Relaxed structures: Mn3Ga

Biaxial strain was applied to Mn3Ga in the (001) plane. Positive strain is tensile. The atoms and the rest of the lattice relaxed, so that the only stress is the imposed one.

Mn3Ga (Fm-3m), -1% biaxial strain in the (001) plane, spin-polarized, not the ground state, relaxed in PBE (VASP):
{"group": "I4/mmm", "cell": {"a": 4.027, "c": 5.851}, "sites": [["Ga", "2a", 0, 0, 0], ["Mn", "2b", 0, 0, 0.5], ["Mn", "4d", 0, 0.5, 0.25]]}

Mn3Ga (Fm-3m), -0.5% biaxial strain in the (001) plane, spin-polarized, not the ground state, relaxed in PBE (VASP):
{"group": "I4/mmm", "cell": {"a": 4.047, "c": 5.802}, "sites": [["Ga", "2a", 0, 0, 0], ["Mn", "2b", 0, 0, 0.5], ["Mn", "4d", 0, 0.5, 0.25]]}

Mn3Ga (Fm-3m), +0.5% biaxial strain in the (001) plane, spin-polarized, not the ground state, relaxed in PBE (VASP):
{"group": "I4/mmm", "cell": {"a": 4.088, "c": 5.702}, "sites": [["Ga", "2a", 0, 0, 0], ["Mn", "2b", 0, 0, 0.5], ["Mn", "4d", 0, 0.5, 0.25]]}

Mn3Ga (Fm-3m), +1% biaxial strain in the (001) plane, spin-polarized, not the ground state, relaxed in PBE (VASP):
{"group": "I4/mmm", "cell": {"a": 4.108, "c": 5.655}, "sites": [["Ga", "2a", 0, 0, 0], ["Mn", "2b", 0, 0, 0.5], ["Mn", "4d", 0, 0.5, 0.25]]}

Mn3Ga (Fm-3m), +1% biaxial strain in the (001) plane, other dimensions held, spin-polarized, not the ground state, relaxed in PBE (VASP):
{"group": "I4/mmm", "cell": {"a": 4.108, "c": 5.752}, "sites": [["Ga", "2a", 0, 0, 0], ["Mn", "2b", 0, 0, 0.5], ["Mn", "4d", 0, 0.5, 0.25]]}
